Relaxed structures: SrCdO2

In SrCdO2, every Sr atom was replaced by Ca or Ba. Each began in the structure of SrCdO2, and the atoms and the lattice relaxed within its symmetry.

SrCdO2 (Pnma), relaxed in r2SCAN+D4 (our DFT code):
{"group": "Pnma", "cell": {"a": 5.956, "b": 3.446, "c": 11.681}, "sites": [["Cd", "4c", 0.0964, 0.75, 0.6061], ["O", "4c", 0.1441, 0.25, 0.249], ["O", "4c", 0.2447, 0.25, 0.5071], ["Sr", "4c", 0.0977, 0.25, 0.8567]]}

SrCdO2 (Pnma), relaxed in SCAN+rVV10 (VASP):
{"group": "Pnma", "cell": {"a": 5.965, "b": 3.455, "c": 11.695}, "sites": [["Cd", "4c", 0.1009, 0.75, 0.6053], ["O", "4c", 0.1405, 0.25, 0.2495], ["O", "4c", 0.2464, 0.25, 0.5065], ["Sr", "4c", 0.1006, 0.25, 0.8561]]}

SrCdO2 (Pnma), relaxed in LDA (SIESTA):
{"group": "Pnma", "cell": {"a": 5.85, "b": 3.387, "c": 11.541}, "sites": [["Cd", "4c", 0.0949, 0.75, 0.605], ["O", "4c", 0.149, 0.25, 0.2496], ["O", "4c", 0.2474, 0.25, 0.5053], ["Sr", "4c", 0.0955, 0.25, 0.856]]}

CaCdO2 (Pnma), unstable to distortion according to a learned potential, relaxed in PBEsol (our DFT code):
{"group": "Pnma", "cell": {"a": 5.8, "b": 3.265, "c": 11.346}, "sites": [["Ca", "4c", 0.0963, 0.25, 0.8561], ["Cd", "4c", 0.1014, 0.75, 0.6041], ["O", "4c", 0.1328, 0.25, 0.2454], ["O", "4c", 0.2346, 0.75, 0.9978]]}

CaCdO2 (Pnma), unstable to distortion according to a learned potential, relaxed in r2SCAN+D4 (our DFT code):
{"group": "Pnma", "cell": {"a": 5.816, "b": 3.269, "c": 11.379}, "sites": [["Ca", "4c", 0.0948, 0.25, 0.8568], ["Cd", "4c", 0.0998, 0.75, 0.6047], ["O", "4c", 0.1345, 0.25, 0.2449], ["O", "4c", 0.2366, 0.75, 0.9979]]}

CaCdO2 (Pnma), unstable to distortion according to a learned potential, relaxed in SCAN+rVV10 (VASP):
{"group": "Pnma", "cell": {"a": 5.829, "b": 3.273, "c": 11.424}, "sites": [["Ca", "4c", 0.0946, 0.25, 0.8576], ["Cd", "4c", 0.0984, 0.75, 0.605], ["O", "4c", 0.1359, 0.25, 0.245], ["O", "4c", 0.2365, 0.75, 0.998]]}

CaCdO2 (Pnma), unstable to distortion according to a learned potential, relaxed in LDA (SIESTA):
{"group": "Pnma", "cell": {"a": 5.711, "b": 3.216, "c": 11.256}, "sites": [["Ca", "4c", 0.0941, 0.25, 0.8549], ["Cd", "4c", 0.0991, 0.75, 0.6031], ["O", "4c", 0.1413, 0.25, 0.2475], ["O", "4c", 0.2315, 0.75, 0.9972]]}

BaCdO2 (Pnma), relaxed in r2SCAN (our DFT code):
{"group": "Pnma", "cell": {"a": 6.163, "b": 3.67, "c": 11.969}, "sites": [["Ba", "4c", 0.1025, 0.25, 0.8575], ["Cd", "4c", 0.0929, 0.75, 0.6069], ["O", "4c", 0.145, 0.25, 0.251], ["O", "4c", 0.2193, 0.25, 0.5181]]}

BaCdO2 (Pnma), relaxed in PBEsol (our DFT code):
{"group": "Pnma", "cell": {"a": 6.107, "b": 3.632, "c": 11.908}, "sites": [["Ba", "4c", 0.1038, 0.25, 0.8572], ["Cd", "4c", 0.0947, 0.75, 0.6066], ["O", "4c", 0.1436, 0.25, 0.2517], ["O", "4c", 0.223, 0.25, 0.5172]]}

BaCdO2 (Pnma), relaxed in r2SCAN+D4 (our DFT code):
{"group": "Pnma", "cell": {"a": 6.145, "b": 3.658, "c": 11.936}, "sites": [["Ba", "4c", 0.1025, 0.25, 0.8577], ["Cd", "4c", 0.0929, 0.75, 0.607], ["O", "4c", 0.1455, 0.25, 0.2509], ["O", "4c", 0.2197, 0.25, 0.5178]]}

BaCdO2 (Pnma), relaxed in SCAN+rVV10 (VASP):
{"group": "Pnma", "cell": {"a": 6.133, "b": 3.651, "c": 11.966}, "sites": [["Ba", "4c", 0.0997, 0.25, 0.8581], ["Cd", "4c", 0.0904, 0.75, 0.6074], ["O", "4c", 0.1494, 0.25, 0.2504], ["O", "4c", 0.2203, 0.25, 0.5169]]}

BaCdO2 (Pnma), relaxed in LDA (SIESTA):
{"group": "Pnma", "cell": {"a": 6.026, "b": 3.602, "c": 11.77}, "sites": [["Ba", "4c", 0.1011, 0.25, 0.8577], ["Cd", "4c", 0.0914, 0.75, 0.6063], ["O", "4c", 0.1503, 0.25, 0.2502], ["O", "4c", 0.2212, 0.25, 0.5152]]}

BaCdO2 (Pnma), held on the lattice of SrCdO2, relaxed in r2SCAN (our DFT code):
{"group": "Pnma", "cell": {"a": 5.973, "b": 3.459, "c": 11.708}, "sites": [["Ba", "4c", 0.0989, 0.25, 0.8605], ["Cd", "4c", 0.0891, 0.75, 0.6087], ["O", "4c", 0.154, 0.25, 0.2506], ["O", "4c", 0.223, 0.25, 0.5145]]}

BaCdO2 (Pnma), held on the lattice of SrCdO2, relaxed in PBEsol (our DFT code):
{"group": "Pnma", "cell": {"a": 5.932, "b": 3.437, "c": 11.645}, "sites": [["Ba", "4c", 0.0999, 0.25, 0.8599], ["Cd", "4c", 0.091, 0.75, 0.6082], ["O", "4c", 0.1527, 0.25, 0.2511], ["O", "4c", 0.2262, 0.25, 0.5138]]}

BaCdO2 (Pnma), held on the lattice of SrCdO2, relaxed in r2SCAN+D4 (our DFT code):
{"group": "Pnma", "cell": {"a": 5.956, "b": 3.446, "c": 11.681}, "sites": [["Ba", "4c", 0.0986, 0.25, 0.8606], ["Cd", "4c", 0.0889, 0.75, 0.6087], ["O", "4c", 0.1545, 0.25, 0.2506], ["O", "4c", 0.2233, 0.25, 0.5144]]}

BaCdO2 (Pnma), held on the lattice of SrCdO2, relaxed in SCAN+rVV10 (VASP):
{"group": "Pnma", "cell": {"a": 5.964, "b": 3.455, "c": 11.695}, "sites": [["Ba", "4c", 0.0986, 0.25, 0.8603], ["Cd", "4c", 0.0895, 0.75, 0.6084], ["O", "4c", 0.1541, 0.25, 0.2507], ["O", "4c", 0.225, 0.25, 0.5139]]}

BaCdO2 (Pnma), held on the lattice of SrCdO2, relaxed in LDA (SIESTA):
{"group": "Pnma", "cell": {"a": 5.849, "b": 3.386, "c": 11.541}, "sites": [["Ba", "4c", 0.0974, 0.25, 0.8604], ["Cd", "4c", 0.0884, 0.75, 0.6081], ["O", "4c", 0.1571, 0.25, 0.2505], ["O", "4c", 0.2256, 0.25, 0.5126]]}
